Relaxed structures: InSc4N5

Biaxial strain was applied to InSc4N5 in the (001) plane. Positive strain is tensile. The atoms and the rest of the lattice relaxed, so that the only stress is the imposed one.

InSc4N5 (I4/m), relaxed in LAK (VASP):
{"group": "I4/m", "cell": {"a": 7.236, "c": 4.567}, "sites": [["In", "2a", 0, 0, 0], ["N", "2b", 0, 0, 0.5], ["N", "8h", 0.1054, 0.3082, 0], ["Sc", "8h", 0.0999, 0.3003, 0.5]]}

InSc4N5 (I4/m), -1.5% biaxial strain in the (001) plane, relaxed in r2SCAN (VASP):
{"group": "I4/m", "cell": {"a": 7.08, "c": 4.582}, "sites": [["In", "2a", 0, 0, 0], ["N", "2b", 0, 0, 0.5], ["N", "8h", 0.1052, 0.3081, 0], ["Sc", "8h", 0.1003, 0.3002, 0.5]]}

InSc4N5 (I4/m), -1.5% biaxial strain in the (001) plane, relaxed in PBEsol (VASP):
{"group": "I4/m", "cell": {"a": 7.033, "c": 4.546}, "sites": [["In", "2a", 0, 0, 0], ["N", "2b", 0, 0, 0.5], ["N", "8h", 0.106, 0.3093, 0], ["Sc", "8h", 0.1004, 0.3002, 0.5]]}

InSc4N5 (I4/m), -0.75% biaxial strain in the (001) plane, relaxed in r2SCAN (VASP):
{"group": "I4/m", "cell": {"a": 7.134, "c": 4.559}, "sites": [["In", "2a", 0, 0, 0], ["N", "2b", 0, 0, 0.5], ["N", "8h", 0.1055, 0.3083, 0], ["Sc", "8h", 0.1002, 0.3002, 0.5]]}

InSc4N5 (I4/m), -0.75% biaxial strain in the (001) plane, relaxed in PBEsol (VASP):
{"group": "I4/m", "cell": {"a": 7.086, "c": 4.524}, "sites": [["In", "2a", 0, 0, 0], ["N", "2b", 0, 0, 0.5], ["N", "8h", 0.1063, 0.3095, 0], ["Sc", "8h", 0.1003, 0.3002, 0.5]]}

InSc4N5 (I4/m), +0.75% biaxial strain in the (001) plane, relaxed in r2SCAN (VASP):
{"group": "I4/m", "cell": {"a": 7.241, "c": 4.514}, "sites": [["In", "2a", 0, 0, 0], ["N", "2b", 0, 0, 0.5], ["N", "8h", 0.106, 0.3088, 0], ["Sc", "8h", 0.1001, 0.3003, 0.5]]}

InSc4N5 (I4/m), +0.75% biaxial strain in the (001) plane, relaxed in PBEsol (VASP):
{"group": "I4/m", "cell": {"a": 7.193, "c": 4.48}, "sites": [["In", "2a", 0, 0, 0], ["N", "2b", 0, 0, 0.5], ["N", "8h", 0.1069, 0.3101, 0], ["Sc", "8h", 0.1001, 0.3002, 0.5]]}

InSc4N5 (I4/m), +1.5% biaxial strain in the (001) plane, relaxed in r2SCAN (VASP):
{"group": "I4/m", "cell": {"a": 7.295, "c": 4.493}, "sites": [["In", "2a", 0, 0, 0], ["N", "2b", 0, 0, 0.5], ["N", "8h", 0.1063, 0.3091, 0], ["Sc", "8h", 0.0999, 0.3003, 0.5]]}

InSc4N5 (I4/m), +1.5% biaxial strain in the (001) plane, relaxed in PBEsol (VASP):
{"group": "I4/m", "cell": {"a": 7.247, "c": 4.46}, "sites": [["In", "2a", 0, 0, 0], ["N", "2b", 0, 0, 0.5], ["N", "8h", 0.1073, 0.3105, 0], ["Sc", "8h", 0.1, 0.3003, 0.5]]}

InSc4N5 (I4/m), +1.5% biaxial strain in the (001) plane, relaxed in LAK (VASP):
{"group": "I4/m", "cell": {"a": 7.345, "c": 4.523}, "sites": [["In", "2a", 0, 0, 0], ["N", "2b", 0, 0, 0.5], ["N", "8h", 0.106, 0.3088, 0], ["Sc", "8h", 0.0999, 0.3003, 0.5]]}

InSc4N5 (I4/m), +1.5% biaxial strain in the (001) plane, other dimensions held, relaxed in r2SCAN (VASP):
{"group": "I4/m", "cell": {"a": 7.295, "c": 4.536}, "sites": [["In", "2a", 0, 0, 0], ["N", "2b", 0, 0, 0.5], ["N", "8h", 0.1061, 0.3089, 0], ["Sc", "8h", 0.0999, 0.3003, 0.5]]}

InSc4N5 (I4/m), +1.5% biaxial strain in the (001) plane, other dimensions held, relaxed in PBEsol (VASP):
{"group": "I4/m", "cell": {"a": 7.247, "c": 4.502}, "sites": [["In", "2a", 0, 0, 0], ["N", "2b", 0, 0, 0.5], ["N", "8h", 0.1071, 0.3102, 0], ["Sc", "8h", 0.0999, 0.3002, 0.5]]}
